Relaxed structures: In2Ga2As3Sb

In In2Ga2As3Sb, a fraction x of the Ga atoms was replaced by Al. Every composition used one cell of 8 atoms with 2 of these sites, and the atoms and the lattice relaxed.

In2Ga2As3Sb (Pm), relaxed in PBEsol:
{"group": "Pm", "cell": {"a": 6.909, "b": 4.207, "c": 7.366, "beta": 90.2}, "sites": [["As", "1a", 0.6311, 0, 0.6868], ["As", "1b", 0.1334, 0.5, 0.816], ["As", "1b", 0.6166, 0.5, 0.1452], ["Ga", "1a", 0.9923, 0, 0.6861], ["Ga", "1b", 0.4961, 0.5, 0.8292], ["In", "1a", 0.5207, 0, 0.3389], ["In", "1b", 0.9949, 0.5, 0.1448], ["Sb", "1a", 0.1189, 0, 0.3531]]}
